Crystal record: Mn6B2Si (Immm)

The starting structure is a calculated one from the Alexandria database (agm005695525).

VASP relaxed the cell in r2SCAN, with PBE PAW potentials (B, Si, Mn_pv), a 520 eV cutoff, Gaussian smearing of 0.1 eV. A copy was also relaxed with PBEsol (VASP) and the machine-learned potential MACE-MPA-0.

Computing times, on virtual CPUs of a shared Intel Xeon server
Method | k-points | One run
r2SCAN (VASP) | 7×7×7 | not given
r2SCAN (GPAW) | 7×7×7 | 10 min on 8 CPUs
PBEsol (VASP) | 7×7×7 | not given
v2-sregTM (VASP) | 7×7×7 | not given
LAK (VASP) | 7×7×7 | not given
MACE-MPA-0 | n/a | under 1 s on 1 CPU
One run is the wall time to compute the 18-atom cell from scratch, at fixed geometry with those k-points, plus any analysis of its bands, orbitals and charges, which differs between methods.

The properties listed below are for a state with no moment on Mn. The formation energy's elemental references include antiferromagnetic fcc Mn. The density of states is a broadened average over interpolated bands, and can be 20% or more from the value at the Fermi level itself.

The crystal is orthorhombic (Immm). Its primitive cell in extended XYZ format, in Å:
18
Lattice="-3.3796 -3.75 -3.3236 3.3796 -3.75 3.3236 -3.3796 3.75 3.3236" pbc="T T T"
B -2.353 0 0
B -4.406 0 0
B 0 -0.901 3.324
B -3.38 -2.849 0
Si 0 0 0
Si 0 -3.75 0
Mn -1.328 -1.84 0
Mn -2.052 -1.91 3.324
Mn -2.052 1.91 3.324
Mn -1.328 -5.66 0
Mn 0 -2.41 1.969
Mn -3.38 -1.34 1.355
Mn -3.38 1.34 1.355
Mn 0 -5.09 1.969
Mn -1.301 0 1.948
Mn -2.078 -3.75 1.375
Mn -2.078 -3.75 -1.375
Mn -1.301 0 4.699

Property | Method and value
Formation energy (eV/atom) | r2SCAN gives −0.042, PBEsol gives −0.416, MACE-MPA-0 gives −0.376
Volume per atom (Å³) | r2SCAN gives 9.36, PBEsol gives 9.30, MACE-MPA-0 gives 9.79
Bulk modulus (GPa) | MACE-MPA-0 gives 180
Density of states within 0.4 eV of E_F (states/eV per atom) | r2SCAN gives 1.03, PBEsol gives 1.11

It has no band gap in r2SCAN, and the states at the Fermi level are mainly Mn d.

At 0 K, MACE-MPA-0 finds no imaginary vibration at the zone centre.